Monoclinic Bi3Sb3Se4Te5 from first principles

The starting structure is that of Bi2Te3 (R-3m), with 4/9 of the Te replaced by Se and 1/2 of the Bi replaced by Sb in one ordered arrangement.

PBE+D3(BJ): plane-wave DFT (our DFT code), gave the structure
MACE-MPA-0+D3(BJ): machine-learned potential, relaxed for itself

Computing times, on virtual CPUs of a shared Intel Xeon (Granite Rapids) server
Method | k-points | One run
PBE+D3(BJ) (our DFT code) | 6×3×6 | 2.1 min on 8 CPUs
r2SCAN+D3(BJ)-ATM (our DFT code) | 6×3×6 | 5.3 min on 2 CPUs
HSE06@PBE (GPAW) | 3×1×3 | not given
MACE-MPA-0+D3(BJ) | n/a | under 1 s on 1 CPU
One run is the wall time to compute the 15-atom cell from scratch, at fixed geometry with those k-points, plus any analysis of its bands, orbitals and charges, which differs between methods.

Spin-orbit coupling is left out of the properties listed below, though the crystal holds Bi and Te.

The crystal is monoclinic (Cm). Its primitive cell in extended XYZ format, in Å:
15
Lattice="0 4.216 0 -2.4004 0 9.8288 10.9452 -2.108 0.034" pbc="T T T"
Se 10.876 2.108 0.135
Se 8.488 2.108 3.368
Se 7.282 0 0.026
Se 3.721 2.108 0.033
Sb 6.166 2.108 1.858
Sb 2.461 0 8.032
Sb 9.64 0 1.861
Te 3.602 2.108 6.257
Te 0.052 0 6.304
Te 4.965 0 3.605
Te 7.406 0 6.222
Te 1.108 2.108 3.594
Bi 6.114 2.108 7.997
Bi 2.448 0 1.848
Bi -1.171 2.108 8.103

Bi has 3 Se at 3.05 to 3.08 and 3 Te at 3.03 to 3.07 Å.

Method | Band gap (eV) | Formation energy (eV/atom) | Volume per atom (Å³) | Bulk modulus (GPa)
PBE+D3(BJ) | 0.10 | −0.256 | 30.26 | n/a
MACE-MPA-0+D3(BJ) | n/a | −0.285 | 30.63 | 33

The PBE+D3(BJ) gap is so narrow that the bands may be crossed or inverted.

At 0 K, MACE-MPA-0+D3(BJ) finds no imaginary vibration in a supercell of 60 atoms.